Relaxed structures: CoSi2

The outermost plane of Si on both faces of a (110) film of CoSi2 was replaced by Cu or Pt. The film has 18 atoms in its cell. They relaxed, at the in-plane lattice that an earlier step gave it.

A (110) film of CoSi2, about 11 Å thick, relaxed in PBEsol (VASP):
18
Lattice="3.7664 0 0 0 5.3265 0 0 0 22.392" pbc="T T F"
Co 1.883 2.663 6.492
Si 0 1.347 6.577
Si 0 3.98 6.577
Co 0 0 8.403
Si 1.883 1.337 8.367
Si 1.883 3.99 8.367
Si 0 1.342 10.271
Co 1.883 2.663 10.252
Si 0 3.985 10.271
Co 0 0 12.14
Si 1.883 1.322 12.121
Si 1.883 4.005 12.121
Si 0 1.326 14.025
Co 1.883 2.663 13.989
Si 0 4 14.025
Si 1.883 1.317 15.815
Si 1.883 4.01 15.815
Co 0 0 15.9

A (110) film of CoSi2, about 11 Å thick, with Cu for the outermost Si, spin-polarized, relaxed in PBEsol (VASP):
18
Lattice="3.7664 0 0 0 5.3265 0 0 0 22.4576" pbc="T T F"
Cu 0 1.343 6.571
Cu 0 3.983 6.571
Co 1.883 2.663 6.664
Si 1.883 1.314 8.403
Si 1.883 4.013 8.403
Co 0 0 8.49
Si 0 1.341 10.311
Co 1.883 2.663 10.263
Si 0 3.985 10.311
Si 1.883 1.322 12.147
Si 1.883 4.004 12.147
Co 0 0 12.194
Co 1.883 2.663 13.968
Si 0 1.349 14.054
Si 0 3.977 14.054
Co 0 0 15.794
Cu 1.883 1.32 15.886
Cu 1.883 4.007 15.886

A (110) film of CoSi2, about 11 Å thick, with Pt for the outermost Si, relaxed in PBEsol (VASP):
18
Lattice="3.7664 0 0 0 5.3265 0 0 0 22.4576" pbc="T T F"
Pt 0 1.27 6.445
Pt 0 4.056 6.445
Co 1.883 2.663 6.562
Si 1.883 1.345 8.381
Si 1.883 3.981 8.381
Co 0 0 8.5
Co 1.883 2.663 10.227
Si 0 1.327 10.324
Si 0 3.999 10.324
Si 1.883 1.336 12.133
Si 1.883 3.991 12.133
Co 0 0 12.23
Co 1.883 2.663 13.958
Si 0 1.318 14.076
Si 0 4.008 14.076
Co 0 0 15.895
Pt 1.883 1.393 16.012
Pt 1.883 3.933 16.012
